Relaxed structures: Hf2SnSSe5

In Hf2SnSSe5, one Sn atom in 4 was replaced by Al or Zr. All runs used one cell of 36 atoms, in which the atoms and the lattice relaxed.

Al substituting for Sn in Hf2SnSSe5 (P3m1), 1 in 4, spin-polarized, relaxed in r2SCAN+D3(BJ):
{"group": "P3m1", "cell": {"a": 7.45, "c": 18.578}, "sites": [["Al", "1a", 0, 0, 0.664], ["Hf", "1a", 0, 0, 0.0016], ["Hf", "1a", 0, 0, 0.3385], ["Hf", "3d", 0.0002, 0.5001, 0.3386], ["Hf", "3d", 0.5001, 0.0002, 0.0014], ["S", "1b", "1/3", "2/3", 0.412], ["S", "3d", 0.3331, 0.1666, 0.412], ["Se", "1b", "1/3", "2/3", 0.0859], ["Se", "1b", "1/3", "2/3", 0.7518], ["Se", "1c", "2/3", "1/3", 0.2529], ["Se", "1c", "2/3", "1/3", 0.5764], ["Se", "1c", "2/3", "1/3", 0.9168], ["Se", "3d", 0.1601, 0.3202, 0.5807], ["Se", "3d", 0.1665, 0.333, 0.917], ["Se", "3d", 0.1667, 0.3334, 0.2528], ["Se", "3d", 0.3204, 0.1602, 0.7476], ["Se", "3d", 0.3335, 0.1667, 0.086], ["Sn", "3d", 0, 0.5, 0.6639]]}

Al substituting for Sn in Hf2SnSSe5 (P3m1), 1 in 4, spin-polarized, relaxed in rVV10:
{"group": "P3m1", "cell": {"a": 7.561, "c": 18.523}, "sites": [["Al", "1a", 0, 0, 0.664], ["Hf", "1a", 0, 0, 0.0019], ["Hf", "1a", 0, 0, 0.3385], ["Hf", "3d", 0.0003, 0.5001, 0.3389], ["Hf", "3d", 0.5002, 0.0003, 0.0015], ["S", "1b", "1/3", "2/3", 0.413], ["S", "3d", 0.333, 0.1665, 0.4127], ["Se", "1b", "1/3", "2/3", 0.0876], ["Se", "1b", "1/3", "2/3", 0.7547], ["Se", "1c", "2/3", "1/3", 0.2514], ["Se", "1c", "2/3", "1/3", 0.5736], ["Se", "1c", "2/3", "1/3", 0.9152], ["Se", "3d", 0.1588, 0.3176, 0.5782], ["Se", "3d", 0.1665, 0.3329, 0.9155], ["Se", "3d", 0.1668, 0.3335, 0.2512], ["Se", "3d", 0.3179, 0.1589, 0.7503], ["Se", "3d", 0.3336, 0.1668, 0.0878], ["Sn", "3d", 0, 0.5, 0.6639]]}

Zr substituting for Sn in Hf2SnSSe5 (P3m1), 1 in 4, relaxed in r2SCAN+D3(BJ):
{"group": "P3m1", "cell": {"a": 7.511, "c": 18.537}, "sites": [["Hf", "1a", 0, 0, 0.0018], ["Hf", "1a", 0, 0, 0.3383], ["Hf", "3d", 0.0002, 0.5001, 0.3381], ["Hf", "3d", 0.5001, 0.0002, 0.0019], ["S", "1b", "1/3", "2/3", 0.4107], ["S", "3d", 0.3335, 0.1668, 0.4113], ["Se", "1b", "1/3", "2/3", 0.0858], ["Se", "1b", "1/3", "2/3", 0.7494], ["Se", "1c", "2/3", "1/3", 0.253], ["Se", "1c", "2/3", "1/3", 0.5787], ["Se", "1c", "2/3", "1/3", 0.9184], ["Se", "3d", 0.1661, 0.3321, 0.5771], ["Se", "3d", 0.1664, 0.3329, 0.2531], ["Se", "3d", 0.1668, 0.3335, 0.9178], ["Se", "3d", 0.3323, 0.1661, 0.7509], ["Se", "3d", 0.3328, 0.1664, 0.0857], ["Sn", "3d", 0, 0.5, 0.664], ["Zr", "1a", 0, 0, 0.664]]}

Zr substituting for Sn in Hf2SnSSe5 (P3m1), 1 in 4, relaxed in rVV10:
{"group": "P3m1", "cell": {"a": 7.617, "c": 18.477}, "sites": [["Hf", "1a", 0, 0, 0.0021], ["Hf", "1a", 0, 0, 0.3385], ["Hf", "3d", 0.0003, 0.5001, 0.3383], ["Hf", "3d", 0.5001, 0.0002, 0.0021], ["S", "1b", "1/3", "2/3", 0.4115], ["S", "3d", 0.3335, 0.1668, 0.4121], ["Se", "1b", "1/3", "2/3", 0.0878], ["Se", "1b", "1/3", "2/3", 0.7526], ["Se", "1c", "2/3", "1/3", 0.2513], ["Se", "1c", "2/3", "1/3", 0.5752], ["Se", "1c", "2/3", "1/3", 0.9171], ["Se", "3d", 0.1635, 0.327, 0.5745], ["Se", "3d", 0.1664, 0.3329, 0.2514], ["Se", "3d", 0.1667, 0.3335, 0.9162], ["Se", "3d", 0.3297, 0.1648, 0.7538], ["Se", "3d", 0.3326, 0.1663, 0.0876], ["Sn", "3d", 0.0007, 0.5003, 0.6634], ["Zr", "1a", 0, 0, 0.6658]]}
